Relaxed structures: CuInSSe

Films of CuInSSe with (11-20) faces were cut to different thicknesses. Each has the bulk's composition, and bare surfaces. Indices refer to the conventional cell of the ordered crystal (P3m1). The in-plane lattice was held at the bulk's, and all atoms relaxed.

CuInSSe (P3m1), relaxed in PBE (VASP):
{"group": "P3m1", "cell": {"a": 4.071, "c": 6.65}, "sites": [["Cu", "1a", 0, 0, 0.9898], ["In", "1b", "1/3", "2/3", 0.5149], ["S", "1a", 0, 0, 0.3455], ["Se", "1b", "1/3", "2/3", 0.9016]]}

The (11-20) surface of CuInSSe (P3m1), 4.0 Å film, relaxed in PBE (VASP):
8
Lattice="6.6505 0 0 0 7.0514 0 0 0 15.0045" pbc="T T F"
Se 0.753 3.586 6.149
S 4.472 5.859 6.619
In 3.102 3.852 7.005
Cu 6.626 5.507 7.309
Cu 6.626 1.981 7.695
In 3.102 0.326 8
S 4.472 2.333 8.385
Se 0.753 0.06 8.856

The (11-20) surface of CuInSSe (P3m1), 6.0 Å film, relaxed in PBE (VASP):
12
Lattice="6.6505 0 0 0 7.0514 0 0 0 17.0091" pbc="T T F"
Se 0.687 3.271 6.216
S 4.471 5.925 6.515
In 3.041 3.954 6.723
Cu 6.614 5.328 7.143
Se 0.795 0.072 8.505
In 3.392 0.076 8.505
S 4.333 2.507 8.505
Cu 0.06 2.695 8.505
Cu 6.614 5.328 9.866
In 3.041 3.954 10.286
S 4.471 5.925 10.494
Se 0.687 3.271 10.793

The (11-20) surface of CuInSSe (P3m1), 8.0 Å film, relaxed in PBE (VASP):
16
Lattice="6.6505 0 0 0 7.0514 0 0 0 19.0136" pbc="T T F"
Se 0.663 3.293 6.071
S 4.482 5.853 6.625
In 2.933 3.956 6.856
Cu 0.009 5.271 7.202
Cu 0.08 2.526 8.311
In 3.335 0.1 8.435
S 4.356 2.471 8.437
Se 0.744 0.035 8.568
Se 0.744 3.561 10.446
In 3.335 3.625 10.579
S 4.356 5.997 10.576
Cu 0.08 6.052 10.703
Cu 0.009 1.745 11.811
In 2.933 0.43 12.158
S 4.482 2.327 12.389
Se 0.663 6.819 12.943
